Crystal record: TaCoIrAl (Pmmm)

TaCoIrAl was modelled from TaRuIrAl (Pmmm; itself made from RuAl by substitution) by replacing Ru by Co.

How was it computed?
PBEsol: plane-wave DFT, gave the structure
MACE-MPA-0: machine-learned potential, relaxed for itself

Computing times, on virtual CPUs of a shared Intel Xeon server
Method | k-points | One run
PBEsol | 10×8×8 | 4.5 min on 1 CPU
MACE-MPA-0 | n/a | under 1 s on 1 CPU
PBEsol+DMFT (w2dynamics) | 14×12×12 | not given
One run is the wall time to compute the 4-atom cell from scratch, at fixed geometry with those k-points, plus any analysis of its bands, orbitals and charges, which differs between methods. DMFT's k-points and times are for primitive cells, which can have fewer atoms, and one run covers its bands and all the iterations of its loop.

A machine-learned potential finds that this structure, once disturbed, distorts and gains at least 15 meV per atom. The Fermi velocity is from interpolated bands, which at times puts it 10 to 20% too low. The density of states is a broadened average over interpolated bands, and can be 20% or more from the value at the Fermi level itself. Bulk TaCoIrAl was computed with parallel spins. At its relaxed geometry under PBEsol, one antiparallel start ends within 15 meV per magnetic atom, so the true order is left open.

Where are the atoms?
The crystal is orthorhombic (Pmmm). Its primitive cell in extended XYZ format, in Å:
4
Lattice="3.4159 0 0 0 3.9904 0 0 0 4.0905" pbc="T T T"
Al 0 1.995 2.045
Co 1.708 1.995 0
Ta 0 0 0
Ir 1.708 0 2.045

What does the calculation predict?
Property | PBEsol | MACE-MPA-0
Formation energy (eV/atom) | −0.448 | −0.502
Spin moment per atom (μB) | 0.14 | n/a
Volume per atom (Å³) | 13.94 | 14.18
Density of states at E_F (states/eV per atom) | 0.73 | n/a
Highest phonon at Γ (cm⁻¹) | 360 | 343
Mean Fermi velocity (10⁵ m/s) | 3.5 | n/a

It has no band gap in PBEsol, and the states at the Fermi level are mainly Co d and Ta d. r2SCAN in a DFT program has no result, as it relaxes the crystal to another structure. The hybrid HSEsol in a DFT program has no result, as it relaxes the crystal to another structure. Dynamical mean-field theory (PBEsol+DMFT in w2dynamics; U = 7.3 eV and J = 0.88 eV on Co d) describes the paramagnet at 600 K. Such results depend on U and J. The paramagnet is a Fermi liquid. It has a mass enhancement of 1.4 and no large unscreened d moment.

What is known of its stability?
At 0 K, PBEsol finds it unstable against strain.